Relaxed structures: InGa2As3

Films of InGa2As3 with (110) faces were cut to different thicknesses. Each has the bulk's composition, and bare surfaces. Indices refer to the conventional cell of the ordered crystal (C2221). On the cubic axes of the simpler crystal in which Ga and In aren't told apart, (110) is of the type {310}. The in-plane lattice was held at the bulk's, and all atoms relaxed.

InGa2As3 (C2221), relaxed in HSE06:
{"group": "C222_1", "cell": {"a": 5.835, "b": 17.432, "c": 5.821}, "sites": [["As", "4a", 0.2292, 0, 0.5], ["As", "8c", 0.2398, 0.1707, 0.9845], ["Ga", "4b", 0, 0.0844, 0.75], ["Ga", "4b", 0, 0.2484, 0.25], ["In", "4b", 0, 0.414, 0.75]]}

The (110) surface of InGa2As3 (C2221), 5.5 Å film, relaxed in r2SCAN:
12
Lattice="5.8113 0 0 0 9.1732 0 0 0 17.5612" pbc="T T F"
In 2.811 8.748 6.028
As 0.784 3.714 6.886
As 2.541 2.077 7.394
As 0.69 7.752 7.968
Ga 1.631 5.528 8.242
Ga 4.619 3.137 8.371
Ga 1.713 0.56 9.19
Ga 4.537 7.342 9.32
As 3.595 5.118 9.594
As 5.446 1.62 10.168
As 3.689 9.156 10.676
In 5.717 4.123 11.533

The (110) surface of InGa2As3 (C2221), 5.5 Å film, relaxed in PBEsol:
12
Lattice="5.7987 0 0 0 9.1524 0 0 0 17.5612" pbc="T T F"
In 3.175 8.583 6.549
As 0.7 3.713 6.929
As 2.482 2.086 7.359
As 0.624 7.744 7.925
Ga 1.546 5.53 8.291
Ga 4.519 3.114 8.395
Ga 1.62 0.574 9.166
Ga 4.446 7.311 9.27
As 3.524 5.097 9.637
As 5.381 1.603 10.202
As 3.6 9.128 10.632
In 0.276 4.258 11.012

The (110) surface of InGa2As3 (C2221), 11.0 Å film, relaxed in r2SCAN:
24
Lattice="5.8113 0 0 0 9.1732 0 0 0 23.0722" pbc="T T F"
As 0.672 3.57 6.693
In 3.319 8.196 6.681
As 2.519 1.885 7.303
Ga 1.293 5.617 7.892
Ga 4.481 3.157 8.251
As 0.102 7.772 8.252
Ga 1.508 0.519 9.184
As 3.301 5.164 9.169
As 5.78 2.192 10.106
Ga 4.552 7.031 10.202
In 1.516 4.168 10.916
As 2.92 8.698 11.003
As 0.014 6.021 12.069
In 4.421 1.377 12.156
Ga 1.646 7.688 12.87
As 2.874 3.354 12.966
As 0.396 0.381 13.903
Ga 4.413 5.027 13.889
Ga 1.576 2.389 14.821
As 3.008 6.947 14.82
Ga 4.199 9.102 15.18
As 5.424 3.66 15.769
As 3.578 1.976 16.38
In 0.413 6.523 16.391

The (110) surface of InGa2As3 (C2221), 11.0 Å film, relaxed in PBEsol:
24
Lattice="5.7987 0 0 0 9.1524 0 0 0 23.0722" pbc="T T F"
As 0.672 3.555 6.713
In 3.243 8.096 6.949
As 2.498 1.878 7.275
Ga 1.279 5.586 7.937
Ga 4.465 3.133 8.244
As 0.116 7.754 8.273
Ga 1.515 0.538 9.188
As 3.33 5.155 9.17
As 5.761 2.191 10.116
Ga 4.563 7.026 10.225
In 1.527 4.162 10.888
As 2.924 8.695 11.001
As 0.025 5.991 12.071
In 4.426 1.371 12.184
Ga 1.664 7.659 12.847
As 2.862 3.342 12.956
As 0.431 0.378 13.902
Ga 4.414 4.996 13.884
Ga 1.565 2.4 14.828
As 3.015 6.931 14.799
Ga 4.178 9.1 15.135
As 5.398 3.655 15.797
In 0.344 6.589 16.123
As 3.571 1.978 16.359

The (110) surface of InGa2As3 (C2221), 11.0 Å film, relaxed in HSE06:
24
Lattice="5.8217 0 0 0 9.1914 0 0 0 23.0722" pbc="T T F"
In 3.319 8.236 6.645
As 0.676 3.567 6.691
As 2.511 1.903 7.307
Ga 1.289 5.621 7.895
As 0.106 7.785 8.239
Ga 4.487 3.164 8.251
Ga 1.509 0.518 9.188
As 3.305 5.174 9.169
As 5.793 2.201 10.108
Ga 4.565 7.046 10.198
In 1.524 4.172 10.918
As 2.935 8.72 11.007
As 0.024 6.029 12.065
In 4.435 1.385 12.155
Ga 1.654 7.703 12.874
As 2.882 3.356 12.964
As 0.394 0.382 13.904
Ga 4.42 5.038 13.884
Ga 1.577 2.393 14.821
As 3.017 6.963 14.834
Ga 4.2 9.127 15.178
As 5.421 3.654 15.765
As 3.586 1.989 16.381
In 0.409 6.512 16.427

The (110) surface of InGa2As3 (C2221), 16.5 Å film, relaxed in r2SCAN:
36
Lattice="5.8113 0 0 0 9.1732 0 0 0 28.5832" pbc="T T F"
In 3.256 8.225 6.65
As 0.651 3.58 6.685
As 2.503 1.899 7.294
Ga 1.264 5.621 7.895
As 0.054 7.783 8.202
Ga 4.473 3.165 8.262
Ga 1.462 0.527 9.15
As 3.255 5.137 9.205
As 5.768 2.195 10.119
Ga 4.507 7.032 10.158
In 1.53 4.127 11.002
As 2.849 8.691 10.965
As 0.017 6.062 12.004
In 4.372 1.314 12.114
Ga 1.541 7.8 12.874
As 2.935 3.283 13.049
Ga 4.417 5.098 13.79
As 0.183 0.401 13.956
As 3.089 6.994 14.627
Ga 1.511 2.296 14.793
As 0.029 4.111 15.535
Ga 4.447 8.767 15.709
In 1.466 6.08 16.469
As 2.923 1.332 16.579
In 4.436 3.267 17.581
As 5.755 7.877 17.618
Ga 1.601 0.362 18.426
As 2.862 5.2 18.465
As 0.35 2.257 19.378
Ga 4.368 6.867 19.433
Ga 1.567 4.229 20.321
As 2.96 8.784 20.381
Ga 4.17 1.774 20.688
As 5.409 5.495 21.289
As 3.556 3.814 21.898
In 0.35 8.342 21.933

The (110) surface of InGa2As3 (C2221), 16.5 Å film, relaxed in PBEsol:
36
Lattice="5.7987 0 0 0 9.1524 0 0 0 28.5832" pbc="T T F"
As 0.653 3.565 6.706
In 3.179 8.115 6.931
As 2.485 1.889 7.272
Ga 1.254 5.592 7.942
As 0.064 7.764 8.228
Ga 4.457 3.143 8.256
Ga 1.469 0.542 9.162
As 3.278 5.122 9.219
As 5.75 2.194 10.128
Ga 4.513 7.026 10.188
In 1.532 4.12 10.985
As 2.843 8.676 10.976
As 0.028 6.039 12.018
In 4.367 1.309 12.128
Ga 1.542 7.78 12.878
As 2.924 3.279 13.04
Ga 4.409 5.08 13.794
As 0.192 0.397 13.96
As 3.091 6.98 14.623
Ga 1.51 2.297 14.789
As 0.025 4.099 15.543
Ga 4.442 8.75 15.705
In 1.468 6.068 16.455
As 2.928 1.339 16.565
In 4.432 3.258 17.598
As 5.742 7.854 17.607
Ga 1.614 0.352 18.395
As 2.85 5.183 18.456
As 0.379 2.256 19.364
Ga 4.368 6.836 19.421
Ga 1.558 4.235 20.327
As 2.963 8.766 20.356
Ga 4.154 1.786 20.641
As 5.384 5.489 21.311
In 0.28 8.414 21.652
As 3.553 3.813 21.877

The (110) surface of InGa2As3 (C2221), 16.5 Å film, relaxed in HSE06:
36
Lattice="5.8217 0 0 0 9.1914 0 0 0 28.5832" pbc="T T F"
In 3.249 8.275 6.6
As 0.652 3.58 6.681
As 2.494 1.92 7.296
Ga 1.259 5.625 7.899
As 0.058 7.798 8.183
Ga 4.478 3.173 8.26
Ga 1.462 0.528 9.15
As 3.259 5.148 9.202
As 5.781 2.206 10.118
Ga 4.52 7.048 10.148
In 1.537 4.135 11.002
As 2.864 8.713 10.963
As 0.023 6.073 11.997
In 4.383 1.321 12.109
Ga 1.547 7.817 12.871
As 2.943 3.287 13.044
Ga 4.427 5.109 13.789
As 0.181 0.404 13.951
As 3.092 7.005 14.632
Ga 1.516 2.3 14.795
As 0.032 4.122 15.54
Ga 4.458 8.784 15.712
In 1.472 6.088 16.474
As 2.934 1.336 16.586
In 4.448 3.274 17.581
As 5.775 7.888 17.62
Ga 1.609 0.361 18.436
As 2.871 5.203 18.465
As 0.348 2.261 19.381
Ga 4.373 6.881 19.433
Ga 1.567 4.236 20.324
As 2.969 8.803 20.4
Ga 4.17 1.784 20.684
As 5.405 5.489 21.287
As 3.563 3.829 21.902
In 0.339 8.325 21.983
